Relaxed structures: Ca2CoSi2O7

In Ca2CoSi2O7, the spins of the Co atoms were started parallel, alternating in sign from one plane of Co to the next, or absent. The atoms, the lattice and the sizes of the moments relaxed in each state.

Ca2CoSi2O7 (P-421m), spins ferromagnetic, relaxed in PBE (Quantum ESPRESSO):
{"group": "P-42_1m", "cell": {"a": 7.888, "c": 5.066}, "sites": [["Ca", "4e", 0.1706, 0.6706, 0.5002], ["Co", "2a", 0, 0, 0], ["O", "2c", 0, 0.5, 0.8156], ["O", "4e", 0.1432, 0.3568, 0.2508], ["O", "8f", 0.0825, 0.1853, 0.7776], ["Si", "4e", 0.1411, 0.3589, 0.933]]}

Ca2CoSi2O7 (P-421m), spins alternating (100) planes, relaxed in PBE (Quantum ESPRESSO):
{"group": "P-42_1m", "cell": {"a": 7.887, "c": 5.065}, "sites": [["Ca", "4e", 0.1704, 0.6704, 0.4999], ["Co", "2a", 0, 0, 0], ["O", "2c", 0, 0.5, 0.8158], ["O", "4e", 0.1432, 0.3568, 0.251], ["O", "8f", 0.0827, 0.1852, 0.7778], ["Si", "4e", 0.1412, 0.3588, 0.9332]]}

Ca2CoSi2O7 (P-421m), no spin, relaxed in PBE (Quantum ESPRESSO):
{"group": "P-42_1m", "cell": {"a": 7.963, "c": 4.981}, "sites": [["Ca", "4e", 0.1672, 0.6672, 0.4875], ["Co", "2a", 0, 0, 0], ["O", "2c", 0, 0.5, 0.8258], ["O", "4e", 0.1372, 0.3628, 0.2741], ["O", "8f", 0.0875, 0.1855, 0.7987], ["Si", "4e", 0.1395, 0.3605, 0.9506]]}
